Relaxed structures: Hf3ZrN4

Films of Hf3ZrN4 with (010) faces were cut to different thicknesses. Each has the bulk's composition, and bare surfaces. Indices refer to the conventional cell of the ordered crystal (C2/m). On the cubic axes of the simpler crystal in which Zr and Hf aren't told apart, (010) is of the type {110}. The in-plane lattice was held at the bulk's, and all atoms relaxed.

Hf3ZrN4 (C2/m), relaxed in r2SCAN (VASP):
{"group": "C2/m", "cell": {"a": 10.629, "b": 3.201, "c": 5.556, "beta": 100.07}, "sites": [["Hf", "2a", 0, 0, 0], ["Hf", "4i", 0.2473, 0, 0.7467], ["N", "4i", 0.1274, 0.5, 0.884], ["N", "4i", 0.1294, 0, 0.3682], ["Zr", "2d", 0, 0.5, 0.5]]}

The (010) surface of Hf3ZrN4 (C2/m), 4.8 Å film, relaxed in r2SCAN (VASP):
24
Lattice="5.5558 -0.0021 0 -1.854 10.4655 0 0 0 16.1859" pbc="T T F"
Hf -0.927 5.233 6.547
Zr 2.778 -0.001 6.588
N 4.681 1.346 6.575
Hf 0.868 2.605 6.56
N 2.823 3.934 6.589
N 0.879 6.529 6.589
Hf 2.834 7.859 6.56
N -0.979 9.117 6.575
Hf 0 0 8.093
N 1.789 1.387 8.093
Hf 3.671 2.613 8.093
N -0.016 3.898 8.093
Zr 1.851 5.232 8.093
N 3.718 6.566 8.093
Hf 0.031 7.851 8.093
N 1.913 9.076 8.093
Zr 2.778 -0.001 9.598
N 4.681 1.346 9.611
Hf 0.868 2.605 9.626
N 2.823 3.934 9.597
Hf -0.927 5.233 9.639
N 0.879 6.529 9.597
Hf 2.834 7.859 9.626
N -0.979 9.117 9.611

The (010) surface of Hf3ZrN4 (C2/m), 4.8 Å film, relaxed in PBEsol (Quantum ESPRESSO):
24
Lattice="5.5245 0.0003 0 -1.839 10.4214 0 0 0 16.1859" pbc="T T F"
Zr 2.762 0 6.603
N 4.638 1.324 6.571
Hf 0.906 2.615 6.591
N 2.777 3.895 6.557
Hf -0.919 5.211 6.597
N 0.908 6.527 6.557
Hf 2.78 7.807 6.591
N -0.952 9.097 6.571
Hf 0 0 8.093
N 1.812 1.344 8.093
Hf 3.674 2.603 8.093
N -0.015 3.9 8.093
Zr 1.843 5.211 8.093
N 3.701 6.521 8.093
Hf 0.012 7.819 8.093
N 1.874 9.078 8.093
Zr 2.762 0 9.583
N 4.638 1.324 9.615
Hf 0.906 2.615 9.595
N 2.777 3.895 9.629
Hf -0.919 5.211 9.589
N 0.908 6.527 9.629
Hf 2.78 7.807 9.595
N -0.952 9.097 9.615

The (010) surface of Hf3ZrN4 (C2/m), 6.4 Å film, relaxed in r2SCAN (VASP):
32
Lattice="5.5558 -0.0021 0 -1.854 10.4655 0 0 0 17.7789" pbc="T T F"
Zr 2.778 -0.001 6.508
N 4.665 1.33 6.58
Hf 0.921 2.641 6.568
N 2.793 3.918 6.58
Hf -0.927 5.233 6.552
N 0.909 6.546 6.58
Hf 2.781 7.823 6.568
N -0.963 9.134 6.58
Hf 0 0 8.009
N 1.809 1.366 8.04
Hf 3.694 2.613 8.014
Hf 0.008 7.851 8.014
N 1.892 9.098 8.04
N -0.031 3.913 8.064
Zr 1.851 5.232 8.101
N 3.733 6.55 8.064
Zr 2.778 -0.001 9.678
N 4.66 1.317 9.714
N 2.819 3.865 9.739
N 0.882 6.598 9.739
N -0.958 9.146 9.714
Hf 0.935 2.618 9.765
Hf -0.927 5.233 9.77
Hf 2.767 7.845 9.765
Hf 0 0 11.227
N 1.836 1.313 11.198
Hf 3.708 2.59 11.211
N -0.036 3.901 11.199
N 3.738 6.563 11.199
Hf -0.006 7.874 11.211
N 1.866 9.151 11.198
Zr 1.851 5.232 11.271

The (010) surface of Hf3ZrN4 (C2/m), 6.4 Å film, relaxed in PBEsol (Quantum ESPRESSO):
32
Lattice="5.5245 0.0003 0 -1.839 10.4214 0 0 0 17.7789" pbc="T T F"
Zr 2.762 0 6.575
N 4.632 1.323 6.577
Hf 0.913 2.627 6.604
N 2.775 3.904 6.573
Hf -0.919 5.211 6.603
N 0.911 6.518 6.573
Hf 2.773 7.795 6.604
N -0.947 9.099 6.577
Hf 0 0 8.027
N 1.81 1.344 8.027
Hf 3.671 2.604 8.035
N -0.021 3.899 8.048
N 3.707 6.523 8.048
Hf 0.014 7.818 8.035
N 1.876 9.077 8.027
Zr 1.843 5.211 8.096
Zr 2.762 0 9.683
N 4.626 1.312 9.731
Hf 0.934 2.607 9.744
Hf 2.752 7.815 9.744
N -0.941 9.109 9.731
N 2.796 3.867 9.752
Hf -0.919 5.211 9.752
N 0.89 6.555 9.752
Hf 0 0 11.176
N 1.83 1.307 11.206
Hf 3.692 2.584 11.175
N -0.027 3.888 11.202
Zr 1.843 5.211 11.203
N 3.713 6.534 11.202
Hf -0.007 7.837 11.175
N 1.855 9.115 11.206

The (010) surface of Hf3ZrN4 (C2/m), 8.0 Å film, relaxed in r2SCAN (VASP):
40
Lattice="5.5558 -0.0021 0 -1.854 10.4655 0 0 0 19.3719" pbc="T T F"
Hf -0.927 5.233 6.426
Zr 2.778 -0.001 6.632
N 4.675 1.343 6.594
Hf 0.804 2.668 6.556
N 2.821 3.929 6.607
N 0.881 6.534 6.607
Hf 2.898 7.795 6.556
N -0.974 9.12 6.594
Hf 0 0 8.001
N 1.804 1.36 8.012
Hf 3.663 2.612 7.991
Zr 1.851 5.232 7.97
Hf 0.039 7.852 7.991
N 1.898 9.103 8.012
N -0.033 3.911 8.08
N 3.734 6.553 8.08
Zr 2.778 -0.001 9.686
N 4.654 1.337 9.686
Hf 0.928 2.607 9.686
N 2.791 3.904 9.686
Hf -0.927 5.233 9.686
N 0.911 6.559 9.686
Hf 2.774 7.856 9.686
N -0.952 9.127 9.686
N -0.033 3.911 11.292
N 3.734 6.553 11.292
Hf 0 0 11.371
N 1.804 1.36 11.36
Hf 3.663 2.612 11.381
Zr 1.851 5.232 11.402
Hf 0.039 7.852 11.381
N 1.898 9.103 11.36
Zr 2.778 -0.001 12.74
N 4.675 1.343 12.778
Hf 0.804 2.668 12.816
N 2.821 3.929 12.765
N 0.881 6.534 12.765
Hf 2.898 7.795 12.816
N -0.974 9.12 12.778
Hf -0.927 5.233 12.946

The (010) surface of Hf3ZrN4 (C2/m), 8.0 Å film, relaxed in PBEsol (Quantum ESPRESSO):
40
Lattice="5.5245 0.0003 0 -1.839 10.4214 0 0 0 19.3719" pbc="T T F"
Zr 2.762 0 6.606
N 4.641 1.324 6.588
Hf 0.896 2.619 6.6
N 2.783 3.895 6.58
Hf -0.919 5.211 6.597
N 0.903 6.527 6.58
Hf 2.79 7.802 6.6
N -0.955 9.098 6.588
Hf 0 0 8.005
N 1.81 1.342 8.048
Hf 3.668 2.596 8.003
Zr 1.843 5.211 7.997
Hf 0.017 7.825 8.003
N 1.876 9.08 8.048
N -0.022 3.894 8.055
N 3.708 6.527 8.055
Zr 2.762 0 9.686
N 4.627 1.318 9.686
Hf 0.926 2.613 9.686
N 2.788 3.882 9.686
Hf -0.919 5.211 9.686
N 0.897 6.54 9.686
Hf 2.76 7.809 9.686
N -0.942 9.104 9.686
N 1.81 1.342 11.323
N -0.022 3.894 11.317
N 3.708 6.527 11.317
N 1.876 9.08 11.323
Hf 0 0 11.366
Hf 3.668 2.596 11.369
Zr 1.843 5.211 11.375
Hf 0.017 7.825 11.369
Zr 2.762 0 12.766
N 4.641 1.324 12.784
Hf 0.896 2.619 12.772
N 2.783 3.895 12.792
Hf -0.919 5.211 12.775
N 0.903 6.527 12.792
Hf 2.79 7.802 12.772
N -0.955 9.098 12.784
